Relaxed structures: NbIrCuAl

In NbIrCuAl, one Al atom in 8 was replaced by Ge, In or Sn. All runs used one cell of 32 atoms, in which the atoms and the lattice relaxed.

Ge substituting for Al in NbIrCuAl (F-43m), 1 in 8, relaxed in r2SCAN (VASP):
{"group": "F-43m", "cell": {"a": 12.329}, "sites": [["Al", "4c", 0.25, 0.25, 0.25], ["Al", "24f", 0, 0, 0.2511], ["Cu", "16e", 0.1204, 0.1204, 0.8796], ["Cu", "16e", 0.1278, 0.1278, 0.3722], ["Ge", "4d", 0.25, 0.25, 0.75], ["Ir", "16e", 0.1245, 0.1245, 0.6245], ["Ir", "16e", 0.1255, 0.1255, 0.1255], ["Nb", "4a", 0, 0, 0], ["Nb", "4b", 0, 0, 0.5], ["Nb", "24g", 0.0017, 0.25, 0.75]]}

Ge substituting for Al in NbIrCuAl (F-43m), 1 in 8, relaxed in PBEsol (VASP):
{"group": "F-43m", "cell": {"a": 12.276}, "sites": [["Al", "4c", 0.25, 0.25, 0.25], ["Al", "24f", 0, 0, 0.2512], ["Cu", "16e", 0.1206, 0.1206, 0.8794], ["Cu", "16e", 0.1279, 0.1279, 0.3721], ["Ge", "4d", 0.25, 0.25, 0.75], ["Ir", "16e", 0.1246, 0.1246, 0.6246], ["Ir", "16e", 0.1255, 0.1255, 0.1255], ["Nb", "4a", 0, 0, 0], ["Nb", "4b", 0, 0, 0.5], ["Nb", "24g", 0.0019, 0.25, 0.75]]}

Ge substituting for Al in NbIrCuAl (F-43m), 1 in 8, relaxed in BEEF-vdW (VASP):
{"group": "F-43m", "cell": {"a": 12.429}, "sites": [["Al", "4c", 0.25, 0.25, 0.25], ["Al", "24f", 0, 0, 0.2509], ["Cu", "16e", 0.1211, 0.1211, 0.8789], ["Cu", "16e", 0.1271, 0.1271, 0.3729], ["Ge", "4d", 0.25, 0.25, 0.75], ["Ir", "16e", 0.1243, 0.1243, 0.6243], ["Ir", "16e", 0.1255, 0.1255, 0.1255], ["Nb", "4a", 0, 0, 0], ["Nb", "4b", 0, 0, 0.5], ["Nb", "24g", 0.0014, 0.25, 0.75]]}

In substituting for Al in NbIrCuAl (F-43m), 1 in 8, relaxed in r2SCAN (VASP):
{"group": "F-43m", "cell": {"a": 12.37}, "sites": [["Al", "4c", 0.25, 0.25, 0.25], ["Al", "24f", 0, 0, 0.2506], ["Cu", "16e", 0.1205, 0.1205, 0.8795], ["Cu", "16e", 0.1257, 0.1257, 0.3743], ["In", "4d", 0.25, 0.25, 0.75], ["Ir", "16e", 0.1215, 0.1215, 0.6215], ["Ir", "16e", 0.1255, 0.1255, 0.1255], ["Nb", "4a", 0, 0, 0], ["Nb", "4b", 0, 0, 0.5], ["Nb", "24g", 0.0001, 0.25, 0.25]]}

In substituting for Al in NbIrCuAl (F-43m), 1 in 8, relaxed in PBEsol (VASP):
{"group": "F-43m", "cell": {"a": 12.314}, "sites": [["Al", "4c", 0.25, 0.25, 0.25], ["Al", "24f", 0, 0, 0.2504], ["Cu", "16e", 0.1207, 0.1207, 0.8793], ["Cu", "16e", 0.1257, 0.1257, 0.3743], ["In", "4d", 0.25, 0.25, 0.75], ["Ir", "16e", 0.1215, 0.1215, 0.6215], ["Ir", "16e", 0.1255, 0.1255, 0.1255], ["Nb", "4a", 0, 0, 0], ["Nb", "4b", 0, 0, 0.5], ["Nb", "24g", 0.0002, 0.25, 0.75]]}

In substituting for Al in NbIrCuAl (F-43m), 1 in 8, relaxed in BEEF-vdW (VASP):
{"group": "F-43m", "cell": {"a": 12.47}, "sites": [["Al", "4c", 0.25, 0.25, 0.25], ["Al", "24f", 0, 0, 0.2503], ["Cu", "16e", 0.121, 0.121, 0.879], ["Cu", "16e", 0.1253, 0.1253, 0.3747], ["In", "4d", 0.25, 0.25, 0.75], ["Ir", "16e", 0.1213, 0.1213, 0.6213], ["Ir", "16e", 0.1255, 0.1255, 0.1255], ["Nb", "4a", 0, 0, 0], ["Nb", "4b", 0, 0, 0.5], ["Nb", "24g", 0.0003, 0.25, 0.25]]}

Sn substituting for Al in NbIrCuAl (F-43m), 1 in 8, relaxed in r2SCAN (VASP):
{"group": "F-43m", "cell": {"a": 12.377}, "sites": [["Al", "4c", 0.25, 0.25, 0.25], ["Al", "24f", 0, 0, 0.2508], ["Cu", "16e", 0.1193, 0.1193, 0.8807], ["Cu", "16e", 0.1262, 0.1262, 0.3738], ["Ir", "16e", 0.1222, 0.1222, 0.6222], ["Ir", "16e", 0.1257, 0.1257, 0.1257], ["Nb", "4a", 0, 0, 0], ["Nb", "4b", 0, 0, 0.5], ["Nb", "24g", 0.0002, 0.25, 0.25], ["Sn", "4d", 0.25, 0.25, 0.75]]}

Sn substituting for Al in NbIrCuAl (F-43m), 1 in 8, relaxed in PBEsol (VASP):
{"group": "F-43m", "cell": {"a": 12.321}, "sites": [["Al", "4c", 0.25, 0.25, 0.25], ["Al", "24f", 0, 0, 0.2507], ["Cu", "16e", 0.1193, 0.1193, 0.8807], ["Cu", "16e", 0.1264, 0.1264, 0.3736], ["Ir", "16e", 0.1222, 0.1222, 0.6222], ["Ir", "16e", 0.1257, 0.1257, 0.1257], ["Nb", "4a", 0, 0, 0], ["Nb", "4b", 0, 0, 0.5], ["Nb", "24g", 0.0002, 0.25, 0.75], ["Sn", "4d", 0.25, 0.25, 0.75]]}

Sn substituting for Al in NbIrCuAl (F-43m), 1 in 8, relaxed in BEEF-vdW (VASP):
{"group": "F-43m", "cell": {"a": 12.478}, "sites": [["Al", "4c", 0.25, 0.25, 0.25], ["Al", "24f", 0, 0, 0.2506], ["Cu", "16e", 0.1198, 0.1198, 0.8802], ["Cu", "16e", 0.1258, 0.1258, 0.3742], ["Ir", "16e", 0.122, 0.122, 0.622], ["Ir", "16e", 0.1258, 0.1258, 0.1258], ["Nb", "4a", 0, 0, 0], ["Nb", "4b", 0, 0, 0.5], ["Nb", "24g", 0.0003, 0.25, 0.25], ["Sn", "4d", 0.25, 0.25, 0.75]]}
